Orthorhombic Ti2NbMoAl12 from first principles

The starting structure is that of TiMoAl6 (P4/mmm), with half of the Mo replaced by Nb in one ordered arrangement.

Structure relaxed by PBEsol in the program GPAW. Relaxed separately: the machine-learned potential PET-OMAD-S.

Computing times, on virtual CPUs of a shared server
Method | k-points | One run
PBEsol (GPAW) | 8×4×4 | 2.1 min on 6 CPUs
PET-OMAD-S | n/a | under 1 s on 1 CPU
One run is the wall time to compute the 16-atom cell from scratch, at fixed geometry with those k-points, plus any analysis of its bands, orbitals and charges, which differs between methods.

The density of states is a broadened average over interpolated bands, and can be 20% or more from the value at the Fermi level itself. The k-mesh alone can make changes of about 3% in the density of states, so its trend here is hardly resolved.

The crystal is orthorhombic (Pmmm). Its primitive cell in extended XYZ format, in Å:
16
Lattice="0 0 3.8025 -7.602 0 0 0 -8.5137 0" pbc="T T T"
Al -5.726 0 1.901
Al 0 -4.257 0
Al 0 -6.368 1.901
Al -5.71 -2.138 0
Al -5.71 -6.376 0
Al 0 -2.145 1.901
Al -1.876 0 1.901
Al -3.801 -4.257 0
Al -3.801 -6.378 1.901
Al -1.892 -2.138 0
Al -1.892 -6.376 0
Al -3.801 -2.135 1.901
Ti -5.71 -4.257 1.901
Ti -1.892 -4.257 1.901
Nb -3.801 0 0
Mo 0 0 0

Method | Formation energy (eV/atom) | Volume per atom (Å³) | Bulk modulus (GPa) | Density of states within 0.4 eV of E_F (states/eV per atom)
PBEsol | −0.390 | 15.38 | n/a | 0.30
PET-OMAD-S | −0.380 | 15.34 | 116 | n/a

It has no band gap in PBEsol, and the states at the Fermi level are mainly Ti d and Mo d.

At 0 K, PET-OMAD-S finds it unstable, with imaginary vibration in a supercell of 32 atoms (down to 96i cm⁻¹).